Orthorhombic Cu3ZnO4 from first principles

This crystal was derived from Mg3ZnO4 (Cmmm) by replacing Mg by Cu.

Method
Our DFT code relaxed the cell in PBEsol, with our DFT code's soft PAW datasets, plane waves to 420 eV, Gaussian smearing of 0.1 eV. A copy was also relaxed with the machine-learned potential MACE-MPA-0.

Computing times, on virtual CPUs of a shared Intel Xeon (Granite Rapids) server
Method | k-points | Work | Runs | Total CPU time
PBEsol (our DFT code) | 8×8×13 | 3 cells of 8 atoms, relaxed, some with elastic constants | 114 | 6.4 h
MACE-MPA-0 | n/a | 3 cells of 8 atoms, relaxed, some with phonons | 61 | 0.7 min
This crystal was computed as one of a series. A total includes any relaxation, mostly from another method's geometry, and further runs for band edges, spin states, other properties or references, whose cells and meshes can differ.

A machine-learned potential finds that this structure, once disturbed, distorts and gains at least 112 meV per atom. PBEsol often misses the gap of magnetic compounds like this one. The density of states is a broadened average over interpolated bands, and can be 20% or more from the value at the Fermi level itself. Bulk Cu3ZnO4 was computed with parallel spins. At its relaxed geometry under PBEsol, the lower of two antiparallel starts ends within 15 meV per magnetic atom, so the true order is left open.

Structure
data_Cu3ZnO4
_symmetry_space_group_name_H-M 'Cmmm'
_symmetry_Int_Tables_number 65
_cell_length_a 6.026
_cell_length_b 8.252
_cell_length_c 2.997
_cell_angle_alpha 90
_cell_angle_beta 90
_cell_angle_gamma 90
loop_
_atom_site_label
_atom_site_fract_x
_atom_site_fract_y
_atom_site_fract_z
O1 0 0.2594 0
O2 0.2393 0 0.5
Cu1 0 0.5 0
Cu2 0.25 0.25 0.5
Zn1 0 0 0

Properties
Method | Formation energy (eV/atom) | Spin moment per atom (μB) | Volume per atom (Å³) | Density of states at E_F (states/eV per atom)
PBEsol | −0.651 | 0.14 | 9.32 | 0.62
MACE-MPA-0 | −0.747 | n/a | 9.79 | n/a

It has no band gap in PBEsol, and the states at the Fermi level are mainly Cu d and O p. In GPAW, PBEsol converged to another spin state. Local-orbital PBE in the program SIESTA disagrees on the density of states at E_F, giving 0.86 states/eV per atom.

Stability
At 0 K, PBEsol finds a vibration that is very soft or unstable.